Relaxed structures: Cd4HgSeTe4

In Cd4HgSeTe4, one Cd atom in 12 (site 4 of 4) was replaced by V, Zn or Ga. All runs used one cell of 30 atoms, in which the atoms and the lattice relaxed.

Cd4HgSeTe4 (Cm), relaxed in r2SCAN:
{"group": "Cm", "cell": {"a": 7.939, "b": 4.583, "c": 18.85, "beta": 98.1}, "sites": [["Cd", "2a", 0.0969, 0.5, 0.7907], ["Cd", "2a", 0.2031, 0, 0.6099], ["Cd", "2a", 0.4, 0, 0.2001], ["Cd", "2a", 0.4984, 0.5, 0.9952], ["Hg", "2a", 0.3015, 0.5, 0.4043], ["Se", "2a", 0.0493, 0.5, 0.6482], ["Te", "2a", 0.1527, 0, 0.4576], ["Te", "2a", 0.2509, 0.5, 0.2525], ["Te", "2a", 0.3494, 0, 0.0481], ["Te", "2a", 0.4478, 0.5, 0.8434]]}

Cd4HgSeTe4 (Cm), relaxed in r2SCAN+D3(BJ)-ATM:
{"group": "Cm", "cell": {"a": 7.901, "b": 4.562, "c": 18.764, "beta": 98.1}, "sites": [["Cd", "2a", 0.0968, 0.5, 0.7906], ["Cd", "2a", 0.2031, 0, 0.6101], ["Cd", "2a", 0.3999, 0, 0.2], ["Cd", "2a", 0.4984, 0.5, 0.9951], ["Hg", "2a", 0.3016, 0.5, 0.4043], ["Se", "2a", 0.0492, 0.5, 0.648], ["Te", "2a", 0.1528, 0, 0.4578], ["Te", "2a", 0.2509, 0.5, 0.2525], ["Te", "2a", 0.3494, 0, 0.0481], ["Te", "2a", 0.4478, 0.5, 0.8434]]}

V substituting for Cd (site 4 of 4) in Cd4HgSeTe4 (Cm), 1 in 12, spin-polarized, relaxed in r2SCAN:
30
Lattice="6.8646 -3.9633 0.0488 6.8551 3.9468 0.0244 -2.1891 1.2639 18.6323" pbc="T T T"
Te 6.778 -1.273 0.955
Te 11.304 -1.257 1.035
Te 9.055 2.672 0.955
V 4.745 2.53 3.69
Cd 6.912 -1.348 3.791
Cd 9.187 2.593 3.791
Te 2.46 1.366 4.618
Te 11.475 1.128 4.667
Te 6.883 1.296 4.838
Hg 11.535 1.223 7.508
Hg 2.407 1.267 7.459
Hg 6.972 1.244 7.744
Te 4.64 -0.094 8.534
Te 0.11 -0.013 8.51
Te 9.278 -0.087 8.596
Cd 4.636 -0.057 11.389
Cd 9.225 -0.056 11.444
Cd 0.076 -0.029 11.364
Se 6.924 -1.361 12.133
Se 4.647 2.587 12.093
Se 9.204 2.589 12.133
Cd 4.62 2.602 14.746
Cd 6.906 -1.368 14.788
Cd 2.347 -1.339 14.764
Te 2.332 1.3 15.764
Te 6.904 1.284 15.75
Te 11.468 1.272 15.813
Cd 2.3 1.325 18.592
Cd 6.85 1.315 18.561
Cd 11.43 1.287 18.641

V substituting for Cd (site 4 of 4) in Cd4HgSeTe4 (Cm), 1 in 12, spin-polarized, relaxed in PBEsol:
30
Lattice="6.7973 -3.9244 0.0025 6.7986 3.9266 0.0013 -2.2606 1.3052 18.3927" pbc="T T T"
Te 2.264 -1.307 0.889
Te 6.796 -1.306 0.89
Te 4.526 2.621 1.043
Cd 6.799 -1.307 3.69
V 4.537 2.615 3.698
Cd 9.064 2.617 3.69
Te 11.332 1.186 4.577
Te 2.375 1.369 4.575
Te 6.696 1.368 4.585
Hg 2.279 1.313 7.413
Hg 6.797 1.31 7.427
Hg 11.333 1.298 7.415
Te 0.013 0.004 8.389
Te 4.535 -0.013 8.39
Te 9.063 0.002 8.399
Cd 0.006 0.001 11.217
Cd 4.535 -0.005 11.219
Cd 9.064 0.002 11.229
Se 2.269 -1.307 11.92
Se 6.798 -1.311 11.922
Se 4.538 2.615 11.907
Cd 4.543 2.612 14.542
Cd 2.27 -1.301 14.555
Cd 6.794 -1.315 14.556
Te 2.272 1.32 15.536
Te 6.81 1.303 15.534
Te 11.324 1.3 15.539
Cd 2.269 1.331 18.333
Cd 6.818 1.298 18.329
Cd 11.312 1.296 18.335

V substituting for Cd (site 4 of 4) in Cd4HgSeTe4 (Cm), 1 in 12, spin-polarized, relaxed in r2SCAN+D3(BJ)-ATM:
30
Lattice="6.8239 -3.9398 0.0576 6.8177 3.929 0.0288 -2.1578 1.2458 18.5533" pbc="T T T"
Te 6.727 -1.255 0.969
Te 11.22 -1.235 1.027
Te 8.991 2.667 0.969
V 4.74 2.507 3.655
Cd 6.886 -1.336 3.795
Cd 9.141 2.57 3.795
Te 2.465 1.354 4.595
Te 11.425 1.114 4.653
Te 6.849 1.289 4.849
Hg 2.407 1.251 7.415
Hg 11.485 1.215 7.473
Hg 6.951 1.23 7.735
Te 4.623 -0.102 8.507
Te 0.124 -0.016 8.478
Te 9.248 -0.096 8.575
Cd 4.621 -0.064 11.346
Cd 0.089 -0.034 11.317
Cd 9.186 -0.06 11.408
Se 4.636 2.567 12.043
Se 6.897 -1.357 12.089
Se 9.165 2.571 12.089
Cd 6.879 -1.367 14.734
Cd 2.347 -1.338 14.705
Cd 4.605 2.585 14.685
Te 2.331 1.286 15.704
Te 6.876 1.274 15.687
Te 11.417 1.263 15.762
Cd 2.292 1.313 18.52
Cd 6.808 1.313 18.482
Cd 11.374 1.284 18.578

Zn substituting for Cd (site 4 of 4) in Cd4HgSeTe4 (Cm), 1 in 12, relaxed in r2SCAN:
30
Lattice="6.8422 -3.9503 -0.002 6.8422 3.9504 -0.001 -2.2847 1.3191 18.5779" pbc="T T T"
Te 2.282 -1.316 0.901
Te 6.842 -1.318 0.9
Te 4.561 2.634 1.065
Cd 2.28 -1.316 3.73
Cd 6.841 -1.316 3.729
Zn 4.56 2.634 3.736
Te 11.402 1.192 4.621
Te 2.388 1.38 4.623
Te 6.733 1.38 4.622
Hg 2.313 1.337 7.454
Hg 6.811 1.335 7.452
Hg 11.402 1.279 7.452
Te 0.023 0.014 8.47
Te 4.561 -0.027 8.469
Te 9.099 0.014 8.474
Cd 0 0.004 11.31
Cd 4.558 -0.002 11.309
Cd 9.116 0.004 11.317
Se 2.277 -1.312 12.047
Se 6.836 -1.316 12.046
Se 4.56 2.634 12.032
Cd 2.277 -1.307 14.705
Cd 6.832 -1.318 14.704
Cd 4.565 2.632 14.692
Te 2.28 1.331 15.702
Te 6.846 1.315 15.701
Te 11.391 1.311 15.7
Cd 6.867 1.302 18.531
Cd 11.369 1.3 18.53
Cd 2.278 1.355 18.532

Zn substituting for Cd (site 4 of 4) in Cd4HgSeTe4 (Cm), 1 in 12, relaxed in PBEsol:
30
Lattice="6.7751 -3.9116 -0.0023 6.777 3.9148 -0.0011 -2.263 1.3066 18.4025" pbc="T T T"
Te 2.26 -1.304 0.891
Te 6.776 -1.305 0.89
Te 4.518 2.61 1.05
Cd 2.257 -1.302 3.689
Cd 6.773 -1.302 3.688
Zn 4.516 2.611 3.697
Te 11.292 1.188 4.579
Te 2.361 1.366 4.581
Te 6.672 1.366 4.579
Hg 2.286 1.322 7.384
Hg 6.752 1.32 7.381
Hg 11.293 1.276 7.382
Te 0.021 0.011 8.394
Te 4.518 -0.023 8.393
Te 9.014 0.014 8.398
Cd -0.002 0.005 11.212
Cd 4.512 0 11.211
Cd 9.026 0.007 11.218
Se 2.253 -1.298 11.931
Se 6.769 -1.301 11.929
Se 4.515 2.611 11.915
Cd 2.254 -1.293 14.566
Cd 6.764 -1.304 14.564
Cd 4.52 2.609 14.552
Te 2.258 1.319 15.554
Te 6.78 1.304 15.553
Te 11.281 1.301 15.552
Cd 2.256 1.343 18.353
Cd 6.8 1.292 18.352
Cd 11.259 1.291 18.351

Zn substituting for Cd (site 4 of 4) in Cd4HgSeTe4 (Cm), 1 in 12, relaxed in r2SCAN+D3(BJ)-ATM:
30
Lattice="6.8101 -3.9318 -0.002 6.8101 3.9319 -0.001 -2.2741 1.313 18.4897" pbc="T T T"
Te 2.271 -1.31 0.897
Te 6.81 -1.312 0.896
Te 4.539 2.622 1.062
Cd 2.269 -1.309 3.714
Cd 6.808 -1.31 3.713
Zn 4.539 2.622 3.72
Te 11.349 1.187 4.599
Te 2.377 1.374 4.601
Te 6.702 1.373 4.599
Hg 2.302 1.331 7.418
Hg 6.78 1.328 7.416
Hg 11.349 1.273 7.416
Te 0.024 0.013 8.432
Te 4.54 -0.027 8.431
Te 9.056 0.014 8.437
Cd 0 0.005 11.259
Cd 4.536 -0.002 11.257
Cd 9.072 0.005 11.266
Se 2.266 -1.306 11.987
Se 6.804 -1.31 11.986
Se 4.539 2.622 11.97
Cd 2.266 -1.3 14.634
Cd 6.799 -1.313 14.633
Cd 4.544 2.619 14.619
Te 2.269 1.326 15.627
Te 6.814 1.309 15.626
Te 11.337 1.304 15.625
Cd 6.836 1.296 18.443
Cd 11.315 1.293 18.441
Cd 2.267 1.35 18.443

Ga substituting for Cd (site 4 of 4) in Cd4HgSeTe4 (Cm), 1 in 12, relaxed in r2SCAN:
30
Lattice="6.8807 -3.9726 0.0011 6.8804 3.972 0.0005 -2.2914 1.3229 18.6111" pbc="T T T"
Te 2.292 -1.322 0.889
Te 6.878 -1.324 0.889
Te 4.583 2.65 0.993
Cd 6.879 -1.32 3.718
Cd 9.169 2.646 3.718
Ga 4.588 2.647 3.752
Te 11.466 1.254 4.658
Te 2.353 1.36 4.657
Te 6.818 1.36 4.668
Hg 2.309 1.327 7.543
Hg 11.473 1.308 7.544
Hg 6.88 1.324 7.562
Te 0.011 0.003 8.496
Te 4.59 -0.011 8.496
Te 9.179 -0.003 8.504
Cd 0.001 0.001 11.355
Cd 4.587 -0.002 11.355
Cd 9.175 -0.001 11.364
Se 2.293 -1.323 12.055
Se 6.88 -1.325 12.055
Se 4.59 2.646 12.054
Cd 2.295 -1.319 14.71
Cd 6.877 -1.328 14.711
Cd 4.593 2.644 14.709
Te 2.294 1.331 15.703
Te 6.889 1.319 15.703
Te 11.462 1.319 15.704
Cd 2.294 1.334 18.528
Cd 6.888 1.32 18.528
Cd 11.459 1.318 18.529

Ga substituting for Cd (site 4 of 4) in Cd4HgSeTe4 (Cm), 1 in 12, relaxed in PBEsol:
30
Lattice="6.8211 -3.9382 0.0007 6.8199 3.9362 0.0003 -2.2723 1.3119 18.3951" pbc="T T T"
Te 2.273 -1.311 0.873
Te 6.819 -1.314 0.873
Te 4.543 2.626 0.987
Cd 6.82 -1.308 3.669
Ga 4.549 2.623 3.719
Cd 9.088 2.622 3.669
Te 11.365 1.249 4.606
Te 2.325 1.344 4.605
Te 6.766 1.343 4.618
Hg 2.291 1.318 7.459
Hg 6.817 1.313 7.481
Hg 11.372 1.293 7.46
Te 0.013 0.006 8.39
Te 4.548 -0.015 8.391
Te 9.096 -0.002 8.399
Cd 0.001 0.002 11.225
Cd 4.545 -0.003 11.226
Cd 9.094 -0.001 11.236
Se 2.272 -1.311 11.91
Se 6.818 -1.313 11.91
Se 4.549 2.623 11.906
Cd 2.275 -1.307 14.541
Cd 6.816 -1.317 14.542
Cd 4.553 2.62 14.537
Te 2.274 1.321 15.521
Te 6.829 1.307 15.52
Te 11.36 1.306 15.522
Cd 2.275 1.324 18.315
Cd 6.828 1.307 18.314
Cd 11.358 1.304 18.315

Ga substituting for Cd (site 4 of 4) in Cd4HgSeTe4 (Cm), 1 in 12, relaxed in r2SCAN+D3(BJ)-ATM:
30
Lattice="6.8459 -3.9525 0.0012 6.8456 3.9518 0.0006 -2.2795 1.3161 18.5373" pbc="T T T"
Te 2.281 -1.316 0.887
Te 6.844 -1.317 0.887
Te 4.561 2.636 0.986
Cd 6.845 -1.313 3.704
Ga 4.565 2.634 3.734
Cd 9.123 2.633 3.704
Te 11.408 1.249 4.642
Te 2.34 1.352 4.641
Te 6.785 1.352 4.653
Hg 2.292 1.317 7.505
Hg 6.851 1.314 7.524
Hg 11.414 1.308 7.506
Te 0.007 0.001 8.47
Te 4.566 -0.007 8.47
Te 9.136 -0.005 8.478
Cd 0.001 0.001 11.314
Cd 4.563 -0.002 11.314
Cd 9.129 -0.001 11.323
Se 2.282 -1.317 12.005
Se 6.845 -1.318 12.006
Se 4.566 2.633 12.005
Cd 2.284 -1.312 14.65
Cd 4.571 2.63 14.65
Cd 6.842 -1.322 14.651
Te 2.283 1.324 15.641
Te 6.855 1.312 15.64
Te 11.405 1.313 15.642
Cd 2.283 1.327 18.453
Cd 6.854 1.312 18.453
Cd 11.402 1.311 18.454
